Relaxed structures: Cr3MnGaAl

Films of Cr3MnGaAl with (110) faces were cut to different thicknesses. Each has the bulk's composition, and bare surfaces. The in-plane lattice was held at the bulk's, and all atoms relaxed.

The (110) surface of Cr3MnGaAl (P4mm), 4.1 Å film, relaxed in PBEsol (GPAW) (doubtful):
12
Lattice="8.5652 0 0 0 4.0981 0 0 0 15.0445" pbc="T T F"
Ga 8.548 2.049 6.106
Al 4.279 0 6.42
Cr 2.589 2.049 6.561
Cr 6.02 2.049 6.571
Cr 1.493 0 6.678
Mn 7.05 0 6.66
Cr 1.493 2.049 8.366
Mn 7.05 2.049 8.384
Cr 2.589 0 8.484
Cr 6.02 0 8.474
Al 4.279 2.049 8.624
Ga 8.548 0 8.938

The (110) surface of Cr3MnGaAl (P4mm), 6.1 Å film, relaxed in PBEsol (GPAW) (doubtful):
18
Lattice="8.5652 0 0 0 4.0981 0 0 0 17.089" pbc="T T F"
Ga 8.536 2.049 6.156
Al 4.297 0 6.257
Cr 1.551 0 6.565
Mn 7 0 6.649
Cr 2.656 2.049 6.561
Cr 5.945 2.049 6.601
Ga 0.001 0 8.545
Cr 2.686 0 8.545
Cr 5.833 0 8.545
Cr 1.556 2.049 8.545
Al 4.273 2.049 8.545
Mn 7.049 2.049 8.545
Mn 7 0 10.44
Cr 1.551 0 10.524
Cr 2.656 2.049 10.528
Cr 5.945 2.049 10.488
Al 4.297 0 10.832
Ga 8.536 2.049 10.933

The (110) surface of Cr3MnGaAl (P4mm), 8.2 Å film, relaxed in PBEsol (GPAW) (doubtful):
24
Lattice="8.5652 0 0 0 4.0981 0 0 0 19.1336" pbc="T T F"
Ga 8.54 2.049 6.127
Al 4.291 0 6.298
Cr 2.633 2.049 6.535
Cr 1.522 0 6.591
Cr 5.967 2.049 6.595
Mn 7.039 0 6.667
Cr 1.561 2.049 8.444
Cr 2.687 0 8.485
Cr 5.849 0 8.523
Al 4.27 2.049 8.54
Mn 7.028 2.049 8.502
Ga 0.003 0 8.589
Ga 0.003 2.049 10.544
Al 4.27 0 10.594
Mn 7.028 0 10.631
Cr 2.687 2.049 10.648
Cr 5.849 2.049 10.611
Cr 1.561 0 10.69
Cr 5.967 0 12.539
Cr 1.522 2.049 12.542
Mn 7.039 2.049 12.466
Cr 2.633 0 12.598
Al 4.291 2.049 12.836
Ga 8.54 0 13.006
